Relaxed structures: GaAlO3

In GaAlO3, every Ga atom was replaced by Y or In. Each began in the structure of GaAlO3, and the atoms and the lattice relaxed within its symmetry.

GaAlO3 (R3), relaxed in PBE (VASP) (doubtful: the result may have an error that comes from the set-up or the analysis):
{"group": "R3", "cell": {"a": 4.956, "c": 14.008}, "sites": [["Al", "3a", 0, 0, 0.3086], ["Al", "3a", 0, 0, 0.9954], ["Ga", "3a", 0, 0, 0.5042], ["Ga", "3a", 0, 0, 0.702], ["O", "9b", 0.0092, 0.6563, 0.2586], ["O", "9b", 0.0436, 0.3499, 0.0714]]}

InAlO3 (R-3), held on the lattice of GaAlO3, relaxed in PBE (VASP) (doubtful: the result may have an error that comes from the set-up or the analysis):
{"group": "R-3", "cell": {"a": 4.956, "c": 14.008}, "sites": [["Al", "6c", 0, 0, 0.1556], ["In", "6c", 0, 0, 0.3639], ["O", "18f", 0.0152, 0.6292, 0.4242]]}
